Computed properties of ScZrGe4 (F-43m)

ScZrGe4 was built from ScZrGa4 (F-43m) by replacing Ga by Ge.

r2SCAN: meta-GGA DFT (our DFT code), gave the structure
HSE06: hybrid DFT (our DFT code), relaxed for itself

Computing times, on virtual CPUs of a shared AMD EPYC server
Method | k-points | One run
r2SCAN (our DFT code) | 9×9×9 | 41 s on 1 CPU
r2SCAN+SOC (our DFT code) | 9×9×9 | 73 s on 1 CPU
r2SCAN-L (VASP) | 9×9×9 | not given
HSE06 (our DFT code) | 7×7×7 | 42 s on 4 CPUs
One run is the wall time to compute the 6-atom cell from scratch, at fixed geometry with those k-points, plus any analysis of its bands, orbitals and charges, which differs between methods.

A machine-learned potential finds that this structure, once disturbed, distorts and gains at least 337 meV per atom. The plasma energy is the unscreened one, from the bands' slopes on the Fermi surface, which was sampled on a fine grid of its own, and not on the k-mesh. It is not the plasmon's energy, which is shifted by transitions between bands. Among metals that have been measured, Drude fits to optical data mostly come within 10% of such values for simple and noble metals. They are up to about 40% lower for transition metals and their compounds, and lower still for strongly correlated ones. The product ρλ of resistivity and mean free path follows from the Fermi surface alone, which was sampled on a fine grid of its own, and not on the k-mesh. It assumes one mean free path λ for all electrons, and gives neither ρ nor λ by itself. The smaller it is, the less resistivity a thin film's or wire's surfaces add. As a guide to real films it is rough: among metals that have been measured, fits to resistivity against thickness match it for some, and are larger for most, at times tenfold. HSE06 tends to make a metal's bands too wide and its moments too large, so a GGA is often nearer to measurement.

Property | Method and value
Formation energy (eV/atom) | r2SCAN gives −0.018, HSE06 gives −0.027
Volume per atom (Å³) | r2SCAN gives 18.53, HSE06 gives 18.56
Drude plasma energy (mean over directions), in eV | r2SCAN gives 4.09
Resistivity times mean free path, ρλ (mean over directions), in 10⁻¹⁶ Ω m² | r2SCAN gives 12.6

It has no band gap in r2SCAN, and the states at the Fermi level are mainly Zr d, Sc d and Ge p. It has none in HSE06 either. PBEsol in our DFT code disagrees on the formation energy, giving −0.154 eV/atom. LDA in the program GPAW disagrees on the formation energy, giving −0.151 eV/atom.

At 0 K, PBEsol in our DFT code finds it unstable against strain.

{"space_group": "F-43m (No. 216)", "abc_angstrom": [7.633, 7.633, 7.633], "angles": [90, 90, 90], "sites": [["Sc", "4a", 0, 0, 0], ["Ge", "16e", 0.1255, 0.1255, 0.6255], ["Zr", "4c", 0.25, 0.25, 0.25]]}